Relaxed structures: PrNi5

In PrNi5, a fraction x of the Pr atoms was replaced by Sc. Every composition used one cell of 12 atoms with 2 of these sites, and the atoms and the lattice relaxed.

ScNi5 (Cmmm), spin-polarized, relaxed in PBEsol (VASP):
{"group": "Cmmm", "cell": {"a": 4.675, "b": 8.1, "c": 3.907}, "sites": [["Ni", "2c", 0, 0.5, 0.5], ["Ni", "4f", 0.25, 0.25, 0.5], ["Ni", "4i", 0, 0.3334, 0], ["Sc", "2a", 0, 0, 0]]}
